Computed properties of AgCuZn2 (I4/mmm)

The starting structure is a calculated one from the Alexandria database (agm003167254).

Method
We optimised the atoms and lattice with plane-wave r2SCAN in our DFT code, keeping the symmetry. For comparison we relaxed it with PBEsol (our DFT code).

Computing times, on virtual CPUs of a shared AMD EPYC server
Method | k-points | One run
r2SCAN (our DFT code) | 13×13×13 | 56 s on 1 CPU
PBEsol (our DFT code) | 13×13×13 | 31 s on 1 CPU
r2SCAN+D3(BJ)-ATM (our DFT code) | 13×13×13 | 28 s on 1 CPU
r2SCAN-L (VASP) | 13×13×13 | not given
HSE06 (our DFT code) | 11×11×11 | 31 s on 8 CPUs
HISS (our DFT code) | 11×11×11 | 27 s on 8 CPUs
One run is the wall time to compute the 4-atom cell from scratch, at fixed geometry with those k-points, plus any analysis of its bands, orbitals and charges, which differs between methods.

The plasma energy is the unscreened one, from the bands' slopes on the Fermi surface, which was sampled on a fine grid of its own, and not on the k-mesh. It is not the plasmon's energy, which is shifted by transitions between bands. Among metals that have been measured, Drude fits to optical data mostly come within 10% of such values for simple and noble metals. They are up to about 40% lower for transition metals and their compounds, and lower still for strongly correlated ones. The mean over directions is a root mean square. The resistivity is only the part that phonons cause in a perfect, ordered crystal, by the Boltzmann equation with harmonic phonons and no thermal expansion. In tests, half of 74 compounds measured 1.1 to 2 times r2SCAN's value, or 1.2 to 2.1 times PBEsol's, in part from their defects. A quarter measured more, carbides often several times as much, and a few about a third less than was computed. The mean over directions is the inverse of the mean conductivity, and is near a polycrystal's value.

Structure
Tetragonal, I4/mmm (No. 139), with a = 3.938 Å, c = 7.247 Å
Cu 2a (0, 0, 0)
Zn 4d (0, 1/2, 1/4)
Ag 2b (0, 0, 1/2)

Properties
Formation energy (eV/atom): r2SCAN gives −0.022, PBEsol gives −0.045
Volume per atom (Å³): r2SCAN gives 14.05, PBEsol gives 13.80
Resistivity from phonons at 300 K (mean over directions), in μΩ cm: r2SCAN gives 4.61, PBEsol gives 4.38
Drude plasma energy (mean over directions), in eV: r2SCAN gives 9.65, PBEsol gives 9.52

It has no band gap in r2SCAN. It has none in HSE06 or HISS either. The machine-learned potential PET-MAD-S 1.6 has no result, as it relaxes the parent to another structure.

Stability
At 0 K, r2SCAN finds no imaginary vibration in a supercell of 500 atoms.